Relaxed structures: ZrNiGe2

One point defect at a time was put into ZrNiGe2: Zr-on-Ni antisite; Zr vacancy. The perfect cell has 32 atoms. Its lattice was held, and the atoms relaxed.

A neutral Zr-on-Ni antisite in ZrNiGe2 (P4/nmm), 32-atom cell, relaxed in r2SCAN:
{"group": "I-4m2", "cell": {"a": 7.591, "c": 17.948}, "sites": [["Ge", "2c", 0, 0.5, 0.25], ["Ge", "2d", 0, 0.5, 0.75], ["Ge", "4e", 0, 0, 0.2518], ["Ge", "8h", 0.2481, 0.2519, 0.25], ["Ge", "8i", 0, 0.2529, 0.5778], ["Ge", "8i", 0, 0.2669, 0.0917], ["Ni", "2b", 0, 0, 0.5], ["Ni", "4f", 0, 0.5, 0.5001], ["Ni", "8g", 0.2494, 0.2494, 0], ["Zr", "2a", 0, 0, 0], ["Zr", "8i", 0, 0.2447, 0.3712], ["Zr", "8i", 0, 0.2514, 0.8671]]}

A neutral Zr-on-Ni antisite in ZrNiGe2 (P4/nmm), 32-atom cell, relaxed in PBEsol:
{"group": "I-4m2", "cell": {"a": 7.556, "c": 17.676}, "sites": [["Ge", "2c", 0, 0.5, 0.25], ["Ge", "2d", 0, 0.5, 0.75], ["Ge", "4e", 0, 0, 0.2479], ["Ge", "8h", 0.2482, 0.2518, 0.75], ["Ge", "8i", 0, 0.2534, 0.0798], ["Ge", "8i", 0, 0.2655, 0.5941], ["Ni", "2a", 0, 0, 0], ["Ni", "4f", 0, 0.5, 0.5006], ["Ni", "8g", 0.249, 0.249, 0.5], ["Zr", "2b", 0, 0, 0.5], ["Zr", "8i", 0, 0.2438, 0.8723], ["Zr", "8i", 0, 0.2515, 0.3678]]}

A neutral Zr vacancy in ZrNiGe2 (P4/nmm), 32-atom cell, relaxed in r2SCAN:
{"group": "I4mm", "cell": {"a": 7.591, "c": 17.948}, "sites": [["Ge", "2a", 0, 0, 0.4223], ["Ge", "2a", 0, 0, 0.9221], ["Ge", "4b", 0, 0.5, 0.4197], ["Ge", "8c", 0.2424, 0.2424, 0.0799], ["Ge", "8d", 0, 0.2485, 0.7501], ["Ge", "8d", 0, 0.2496, 0.2476], ["Ni", "8d", 0, 0.2495, 0.502], ["Ni", "8d", 0, 0.253, 0.9999], ["Zr", "2a", 0, 0, 0.6274], ["Zr", "4b", 0, 0.5, 0.1278], ["Zr", "8c", 0.2476, 0.2476, 0.3719]]}

A neutral Zr vacancy in ZrNiGe2 (P4/nmm), 32-atom cell, relaxed in PBEsol:
{"group": "I4mm", "cell": {"a": 7.556, "c": 17.676}, "sites": [["Ge", "2a", 0, 0, 0.4203], ["Ge", "2a", 0, 0, 0.9193], ["Ge", "4b", 0, 0.5, 0.4174], ["Ge", "8c", 0.2404, 0.2404, 0.0831], ["Ge", "8d", 0, 0.2488, 0.7501], ["Ge", "8d", 0, 0.2489, 0.2467], ["Ni", "8d", 0, 0.2498, 0.5024], ["Ni", "8d", 0, 0.2531, 0.9997], ["Zr", "2a", 0, 0, 0.626], ["Zr", "4b", 0, 0.5, 0.1268], ["Zr", "8c", 0.2475, 0.2475, 0.3727]]}
